Relaxed structures: Ni2AuCuSn4

In Ni2AuCuSn4, one Sn atom in 16 (next to 3 Cu and 3 Ni) was replaced by Zn, Cd or Bi. All runs used one cell of 32 atoms, in which the atoms and the lattice relaxed.

Ni2AuCuSn4 (P-3m1), relaxed in HSE03:
{"group": "P-3m1", "cell": {"a": 4.052, "c": 10.51}, "sites": [["Au", "1b", 0, 0, 0.5], ["Cu", "1a", 0, 0, 0], ["Ni", "2c", 0, 0, 0.2423], ["Sn", "2d", "1/3", "2/3", 0.1287], ["Sn", "2d", "1/3", "2/3", 0.6512]]}

Zn substituting for Sn (next to 3 Cu and 3 Ni) in Ni2AuCuSn4 (P-3m1), 1 in 16, relaxed in r2SCAN:
{"group": "P3m1", "cell": {"a": 8.127, "c": 10.316}, "sites": [["Au", "1b", "1/3", "2/3", 0.5023], ["Au", "3d", 0.3327, 0.1663, 0.5003], ["Cu", "1b", "1/3", "2/3", 0], ["Cu", "3d", 0.3272, 0.1636, 0.9978], ["Ni", "1b", "1/3", "2/3", 0.2403], ["Ni", "1b", "1/3", "2/3", 0.7588], ["Ni", "3d", 0.3327, 0.1663, 0.2409], ["Ni", "3d", 0.3334, 0.1667, 0.7599], ["Sn", "1a", 0, 0, 0.349], ["Sn", "1c", "2/3", "1/3", 0.1266], ["Sn", "1c", "2/3", "1/3", 0.6507], ["Sn", "3d", 0.0011, 0.5005, 0.3478], ["Sn", "3d", 0.1648, 0.3296, 0.6566], ["Sn", "3d", 0.1657, 0.3313, 0.1249], ["Sn", "3d", 0.5002, 0.0005, 0.8741], ["Zn", "1a", 0, 0, 0.8656]]}

Zn substituting for Sn (next to 3 Cu and 3 Ni) in Ni2AuCuSn4 (P-3m1), 1 in 16, relaxed in PBEsol:
{"group": "P3m1", "cell": {"a": 8.09, "c": 10.246}, "sites": [["Au", "1b", "1/3", "2/3", 0.5023], ["Au", "3d", 0.3325, 0.1662, 0.5002], ["Cu", "1b", "1/3", "2/3", 0], ["Cu", "3d", 0.3262, 0.1631, 0.9977], ["Ni", "1b", "1/3", "2/3", 0.2406], ["Ni", "1b", "1/3", "2/3", 0.7588], ["Ni", "3d", 0.333, 0.1665, 0.2408], ["Ni", "3d", 0.3333, 0.1666, 0.7598], ["Sn", "1a", 0, 0, 0.3497], ["Sn", "1c", "2/3", "1/3", 0.1249], ["Sn", "1c", "2/3", "1/3", 0.6496], ["Sn", "3d", 0.0008, 0.5004, 0.3488], ["Sn", "3d", 0.1648, 0.3296, 0.6556], ["Sn", "3d", 0.1658, 0.3315, 0.1243], ["Sn", "3d", 0.5003, 0.0007, 0.8749], ["Zn", "1a", 0, 0, 0.8674]]}

Zn substituting for Sn (next to 3 Cu and 3 Ni) in Ni2AuCuSn4 (P-3m1), 1 in 16, relaxed in HSE06:
{"group": "P3m1", "cell": {"a": 8.059, "c": 10.501}, "sites": [["Au", "1b", "1/3", "2/3", 0.5024], ["Au", "3d", 0.3322, 0.1661, 0.5002], ["Cu", "1b", "1/3", "2/3", 0.9998], ["Cu", "3d", 0.3277, 0.1638, 0.998], ["Ni", "1b", "1/3", "2/3", 0.2416], ["Ni", "1b", "1/3", "2/3", 0.758], ["Ni", "3d", 0.3332, 0.1666, 0.2421], ["Ni", "3d", 0.335, 0.1675, 0.7583], ["Sn", "1a", 0, 0, 0.3487], ["Sn", "1c", "2/3", "1/3", 0.1279], ["Sn", "1c", "2/3", "1/3", 0.6493], ["Sn", "3d", 0.0013, 0.5007, 0.3478], ["Sn", "3d", 0.165, 0.33, 0.6558], ["Sn", "3d", 0.1659, 0.3319, 0.1265], ["Sn", "3d", 0.5006, 0.0011, 0.8736], ["Zn", "1a", 0, 0, 0.8654]]}

Cd substituting for Sn (next to 3 Cu and 3 Ni) in Ni2AuCuSn4 (P-3m1), 1 in 16, relaxed in r2SCAN:
{"group": "P3m1", "cell": {"a": 8.158, "c": 10.335}, "sites": [["Au", "1b", "1/3", "2/3", 0.502], ["Au", "3d", 0.3312, 0.1656, 0.4993], ["Cd", "1a", 0, 0, 0.8762], ["Cu", "1b", "1/3", "2/3", 0.9993], ["Cu", "3d", 0.3396, 0.1698, 0.0003], ["Ni", "1b", "1/3", "2/3", 0.2399], ["Ni", "1b", "1/3", "2/3", 0.7585], ["Ni", "3d", 0.3322, 0.1661, 0.2416], ["Ni", "3d", 0.3406, 0.1703, 0.7574], ["Sn", "1a", 0, 0, 0.3481], ["Sn", "1c", "2/3", "1/3", 0.1315], ["Sn", "1c", "2/3", "1/3", 0.6461], ["Sn", "3d", 0.0019, 0.5009, 0.3479], ["Sn", "3d", 0.1653, 0.3306, 0.6554], ["Sn", "3d", 0.1658, 0.3316, 0.1248], ["Sn", "3d", 0.5001, 0.0003, 0.8728]]}

Cd substituting for Sn (next to 3 Cu and 3 Ni) in Ni2AuCuSn4 (P-3m1), 1 in 16, relaxed in PBEsol:
{"group": "P3m1", "cell": {"a": 8.12, "c": 10.261}, "sites": [["Au", "1b", "1/3", "2/3", 0.502], ["Au", "3d", 0.331, 0.1655, 0.4994], ["Cd", "1a", 0, 0, 0.8762], ["Cu", "1b", "1/3", "2/3", 0.9995], ["Cu", "3d", 0.3384, 0.1692, 0.0001], ["Ni", "1b", "1/3", "2/3", 0.2402], ["Ni", "1b", "1/3", "2/3", 0.7586], ["Ni", "3d", 0.3324, 0.1662, 0.2415], ["Ni", "3d", 0.3405, 0.1703, 0.7576], ["Sn", "1a", 0, 0, 0.3489], ["Sn", "1c", "2/3", "1/3", 0.1299], ["Sn", "1c", "2/3", "1/3", 0.6451], ["Sn", "3d", 0.0016, 0.5008, 0.3489], ["Sn", "3d", 0.1651, 0.3303, 0.6547], ["Sn", "3d", 0.1658, 0.3316, 0.1241], ["Sn", "3d", 0.5001, 0.0003, 0.8736]]}

Cd substituting for Sn (next to 3 Cu and 3 Ni) in Ni2AuCuSn4 (P-3m1), 1 in 16, relaxed in HSE06:
{"group": "P3m1", "cell": {"a": 8.086, "c": 10.523}, "sites": [["Au", "1b", "1/3", "2/3", 0.5018], ["Au", "3d", 0.3308, 0.1654, 0.4992], ["Cd", "1a", 0, 0, 0.8761], ["Cu", "1b", "1/3", "2/3", 0.9992], ["Cu", "3d", 0.3408, 0.1704, 0.001], ["Ni", "1b", "1/3", "2/3", 0.2411], ["Ni", "1b", "1/3", "2/3", 0.7576], ["Ni", "3d", 0.3323, 0.1662, 0.243], ["Ni", "3d", 0.3412, 0.1706, 0.7557], ["Sn", "1a", 0, 0, 0.3479], ["Sn", "1c", "2/3", "1/3", 0.1336], ["Sn", "1c", "2/3", "1/3", 0.6448], ["Sn", "3d", 0.002, 0.501, 0.3477], ["Sn", "3d", 0.1654, 0.3308, 0.6546], ["Sn", "3d", 0.1659, 0.3319, 0.1262], ["Sn", "3d", 0.5004, 0.0009, 0.8721]]}

Bi substituting for Sn (next to 3 Cu and 3 Ni) in Ni2AuCuSn4 (P-3m1), 1 in 16, relaxed in r2SCAN:
{"group": "P3m1", "cell": {"a": 8.161, "c": 10.416}, "sites": [["Au", "1b", "1/3", "2/3", 0.4993], ["Au", "3d", 0.3329, 0.1664, 0.4992], ["Bi", "1a", 0, 0, 0.8749], ["Cu", "1b", "1/3", "2/3", 0.9999], ["Cu", "3d", 0.3424, 0.1712, 0.0018], ["Ni", "1b", "1/3", "2/3", 0.2421], ["Ni", "1b", "1/3", "2/3", 0.7586], ["Ni", "3d", 0.3322, 0.1661, 0.2414], ["Ni", "3d", 0.3365, 0.1683, 0.757], ["Sn", "1a", 0, 0, 0.3482], ["Sn", "1c", "2/3", "1/3", 0.1333], ["Sn", "1c", "2/3", "1/3", 0.6499], ["Sn", "3d", 0.0002, 0.5001, 0.8708], ["Sn", "3d", 0.1675, 0.3349, 0.6486], ["Sn", "3d", 0.1678, 0.3356, 0.1299], ["Sn", "3d", 0.5, 0.0001, 0.3492]]}

Bi substituting for Sn (next to 3 Cu and 3 Ni) in Ni2AuCuSn4 (P-3m1), 1 in 16, relaxed in PBEsol:
{"group": "P3m1", "cell": {"a": 8.125, "c": 10.336}, "sites": [["Au", "1b", "1/3", "2/3", 0.4993], ["Au", "3d", 0.3328, 0.1664, 0.4993], ["Bi", "1a", 0, 0, 0.8756], ["Cu", "1b", "1/3", "2/3", 0.9999], ["Cu", "3d", 0.3424, 0.1712, 0.0017], ["Ni", "1b", "1/3", "2/3", 0.2418], ["Ni", "1b", "1/3", "2/3", 0.7585], ["Ni", "3d", 0.3321, 0.1661, 0.2414], ["Ni", "3d", 0.3367, 0.1684, 0.7573], ["Sn", "1a", 0, 0, 0.3494], ["Sn", "1c", "2/3", "1/3", 0.1326], ["Sn", "1c", "2/3", "1/3", 0.6486], ["Sn", "3d", 0.0003, 0.5002, 0.8716], ["Sn", "3d", 0.1673, 0.3347, 0.6479], ["Sn", "3d", 0.1676, 0.3352, 0.1288], ["Sn", "3d", 0.5, 0, 0.3501]]}

Bi substituting for Sn (next to 3 Cu and 3 Ni) in Ni2AuCuSn4 (P-3m1), 1 in 16, relaxed in HSE03:
{"group": "P3m1", "cell": {"a": 8.133, "c": 10.517}, "sites": [["Au", "1b", "1/3", "2/3", 0.499], ["Au", "3d", 0.3333, 0.1667, 0.4993], ["Bi", "1a", 0, 0, 0.8739], ["Cu", "1b", "1/3", "2/3", 0.9998], ["Cu", "3d", 0.3421, 0.171, 0.0018], ["Ni", "1b", "1/3", "2/3", 0.2432], ["Ni", "1b", "1/3", "2/3", 0.7571], ["Ni", "3d", 0.332, 0.166, 0.2425], ["Ni", "3d", 0.3355, 0.1677, 0.7561], ["Sn", "1a", 0, 0, 0.3482], ["Sn", "1c", "2/3", "1/3", 0.1345], ["Sn", "1c", "2/3", "1/3", 0.6508], ["Sn", "3d", 0.0004, 0.5002, 0.8696], ["Sn", "3d", 0.1674, 0.3348, 0.6485], ["Sn", "3d", 0.1679, 0.3357, 0.1309], ["Sn", "3d", 0.5001, 0.0001, 0.3491]]}

Bi substituting for Sn (next to 3 Cu and 3 Ni) in Ni2AuCuSn4 (P-3m1), 1 in 16, relaxed in HSE06:
{"group": "P3m1", "cell": {"a": 8.117, "c": 10.513}, "sites": [["Au", "1b", "1/3", "2/3", 0.499], ["Au", "3d", 0.3334, 0.1667, 0.4993], ["Bi", "1a", 0, 0, 0.8738], ["Cu", "1b", "1/3", "2/3", 0.9998], ["Cu", "3d", 0.3419, 0.171, 0.0019], ["Ni", "1b", "1/3", "2/3", 0.2433], ["Ni", "1b", "1/3", "2/3", 0.757], ["Ni", "3d", 0.332, 0.166, 0.2425], ["Ni", "3d", 0.3353, 0.1676, 0.7561], ["Sn", "1a", 0, 0, 0.3481], ["Sn", "1c", "2/3", "1/3", 0.1344], ["Sn", "1c", "2/3", "1/3", 0.6511], ["Sn", "3d", 0.0003, 0.5002, 0.8696], ["Sn", "3d", 0.1674, 0.3349, 0.6485], ["Sn", "3d", 0.1679, 0.3359, 0.1309], ["Sn", "3d", 0.5001, 0.0002, 0.349]]}
